Relaxed structures: CuSn2Te3

A uniaxial stress strained CuSn2Te3 along [100]. Positive strain is tensile. Indices refer to the conventional cell of the ordered crystal (Immm). The atoms and the rest of the lattice relaxed, so that the only stress is the imposed one.

CuSn2Te3 (Immm), +1.2% uniaxial strain along [100], relaxed in r2SCAN (VASP):
{"group": "Immm", "cell": {"a": 4.276, "b": 6.158, "c": 12.677}, "sites": [["Cu", "2a", 0, 0, 0], ["Sn", "4i", 0, 0, 0.3262], ["Te", "2d", 0, 0.5, 0], ["Te", "4j", 0, 0.5, 0.3542]]}

CuSn2Te3 (Immm), +1.2% uniaxial strain along [100], relaxed in PBEsol (VASP):
{"group": "Immm", "cell": {"a": 4.209, "b": 6.074, "c": 12.543}, "sites": [["Cu", "2a", 0, 0, 0], ["Sn", "4i", 0, 0, 0.324], ["Te", "2d", 0, 0.5, 0], ["Te", "4j", 0, 0.5, 0.3582]]}

CuSn2Te3 (Immm), +2.4% uniaxial strain along [100], relaxed in r2SCAN (VASP):
{"group": "Immm", "cell": {"a": 4.327, "b": 6.137, "c": 12.62}, "sites": [["Cu", "2a", 0, 0, 0], ["Sn", "4i", 0, 0, 0.3263], ["Te", "2d", 0, 0.5, 0], ["Te", "4j", 0, 0.5, 0.3536]]}

CuSn2Te3 (Immm), +2.4% uniaxial strain along [100], relaxed in PBEsol (VASP):
{"group": "Immm", "cell": {"a": 4.259, "b": 6.063, "c": 12.469}, "sites": [["Cu", "2a", 0, 0, 0], ["Sn", "4i", 0, 0, 0.3241], ["Te", "2d", 0, 0.5, 0], ["Te", "4j", 0, 0.5, 0.3577]]}

CuSn2Te3 (Immm), +3.6% uniaxial strain along [100], relaxed in r2SCAN (VASP):
{"group": "Immm", "cell": {"a": 4.377, "b": 6.118, "c": 12.564}, "sites": [["Cu", "2a", 0, 0, 0], ["Sn", "4i", 0, 0, 0.3264], ["Te", "2d", 0, 0.5, 0], ["Te", "4j", 0, 0.5, 0.3529]]}

CuSn2Te3 (Immm), +3.6% uniaxial strain along [100], relaxed in PBEsol (VASP):
{"group": "Immm", "cell": {"a": 4.309, "b": 6.049, "c": 12.4}, "sites": [["Cu", "2a", 0, 0, 0], ["Sn", "4i", 0, 0, 0.3243], ["Te", "2d", 0, 0.5, 0], ["Te", "4j", 0, 0.5, 0.3573]]}

CuSn2Te3 (Immm), +3.6% uniaxial strain along [100], other dimensions held, relaxed in r2SCAN (VASP):
{"group": "Immm", "cell": {"a": 4.377, "b": 6.177, "c": 12.737}, "sites": [["Cu", "2a", 0, 0, 0], ["Sn", "4i", 0, 0, 0.3267], ["Te", "2d", 0, 0.5, 0], ["Te", "4j", 0, 0.5, 0.353]]}

CuSn2Te3 (Immm), +3.6% uniaxial strain along [100], other dimensions held, relaxed in PBEsol (VASP):
{"group": "Immm", "cell": {"a": 4.309, "b": 6.083, "c": 12.623}, "sites": [["Cu", "2a", 0, 0, 0], ["Sn", "4i", 0, 0, 0.3245], ["Te", "2d", 0, 0.5, 0], ["Te", "4j", 0, 0.5, 0.3575]]}
